Relaxed structures: MoAlGe

Biaxial strain was applied to MoAlGe in the (0001) plane. Positive strain is tensile. The atoms and the rest of the lattice relaxed, so that the only stress is the imposed one.

MoAlGe (P3212), relaxed in SCAN (GPAW):
{"group": "P3_212", "cell": {"a": 4.8, "c": 6.66}, "sites": [["Al", "3a", 0.1661, 0.3322, "1/3"], ["Ge", "3a", 0.0067, 0.5033, 0], ["Mo", "3a", 0.3402, 0.1701, 0]]}

MoAlGe (P3212), -1.2% biaxial strain in the (0001) plane, relaxed in PBEsol (GPAW):
{"group": "P3_212", "cell": {"a": 4.746, "c": 6.699}, "sites": [["Al", "3a", 0.1659, 0.3318, "1/3"], ["Ge", "3a", 0.0087, 0.5044, 0], ["Mo", "3a", 0.3402, 0.1701, 0]]}

MoAlGe (P3212), +1.2% biaxial strain in the (0001) plane, relaxed in PBEsol (GPAW):
{"group": "P3_212", "cell": {"a": 4.862, "c": 6.631}, "sites": [["Al", "3a", 0.1667, 0.3334, "1/3"], ["Ge", "3a", 0.0059, 0.5029, 0], ["Mo", "3a", 0.3405, 0.1702, 0]]}

MoAlGe (P3212), +2.4% biaxial strain in the (0001) plane, relaxed in PBEsol (GPAW):
{"group": "P3_212", "cell": {"a": 4.919, "c": 6.597}, "sites": [["Al", "3a", 0.1669, 0.3339, "1/3"], ["Ge", "3a", 0.0041, 0.502, 0], ["Mo", "3a", 0.3408, 0.1704, 0]]}

MoAlGe (P3212), +2.4% biaxial strain in the (0001) plane, relaxed in SCAN (GPAW):
{"group": "P3_212", "cell": {"a": 4.915, "c": 6.59}, "sites": [["Al", "3a", 0.1671, 0.3343, "1/3"], ["Ge", "3a", 0.0033, 0.5016, 0], ["Mo", "3a", 0.3403, 0.1702, 0]]}

MoAlGe (P3212), +2.4% biaxial strain in the (0001) plane, other dimensions held, relaxed in PBEsol (GPAW):
{"group": "P3_212", "cell": {"a": 4.919, "c": 6.664}, "sites": [["Al", "3a", 0.5, 0.0001, "1/3"], ["Ge", "3a", 0.3381, 0.1691, 0], ["Mo", "3a", 0.1628, 0.3256, "1/3"]]}
